Relaxed structures: W2Se3S

In a sheet of W2Se3S, every S atom was replaced by O or Te. Each began in the structure of W2Se3S, and the atoms and the in-plane lattice relaxed within its symmetry.

A sheet of W2Se3O, relaxed in PBEsol (VASP):
6
Lattice="3.154 0 0 0 5.4118 0 0 0 16.2485" pbc="T T F"
Se 1.577 0.886 6.29
O 0 3.608 6.959
W 0 1.859 8.025
W 1.577 4.446 8.048
Se 1.577 0.884 9.708
Se 0 3.623 9.828

A sheet of W2TeSe3, relaxed in PBEsol (VASP):
6
Lattice="3.3282 0 0 0 5.7511 0 0 0 16.5246" pbc="T T F"
Te 0 3.828 6.434
Se 1.664 0.954 6.664
W 0 1.889 8.322
W 1.664 4.81 8.326
Se 1.664 0.961 9.994
Se 0 3.824 9.954

A sheet of W2TeSe3, relaxed in PBE (CP2K):
6
Lattice="3.3923 0 0 0 5.8598 0 0 0 16.5246" pbc="T T F"
Te 0 3.899 6.42
Se 1.696 0.973 6.668
W 0 1.921 8.325
W 1.696 4.905 8.327
Se 1.696 0.978 10.001
Se 0 3.898 9.953
